Relaxed structures: Zn2SnGeO6

One point defect at a time was put into Zn2SnGeO6: Sn-on-Zn antisite (site 2 of 2); Sn vacancy. The perfect cell has 40 atoms. Its lattice was held, and the atoms relaxed.

A neutral Sn-on-Zn antisite (site 2 of 2) in Zn2SnGeO6 (R3), 40-atom cell, relaxed in PBEsol (VASP):
{"group": "R3", "cell": {"a": 10.321, "c": 13.583}, "sites": [["Ge", "3a", 0, 0, 0.9996], ["Ge", "9b", 0.007, 0.5041, 0.9996], ["O", "9b", 0.0016, 0.2099, 0.736], ["O", "9b", 0.0086, 0.8582, 0.9063], ["O", "9b", 0.0102, 0.3632, 0.9058], ["O", "9b", 0.0157, 0.1606, 0.4035], ["O", "9b", 0.0164, 0.6678, 0.4043], ["O", "9b", 0.0191, 0.8296, 0.2421], ["O", "9b", 0.1646, 0.0174, 0.0674], ["O", "9b", 0.1733, 0.6903, 0.2467], ["Sn", "3a", 0, 0, 0.5065], ["Sn", "3a", 0, 0, 0.7656], ["Sn", "9b", 0.1686, 0.828, 0.8363], ["Zn", "3a", 0, 0, 0.2893], ["Zn", "9b", 0.1638, 0.334, 0.112], ["Zn", "9b", 0.1638, 0.3355, 0.616]]}
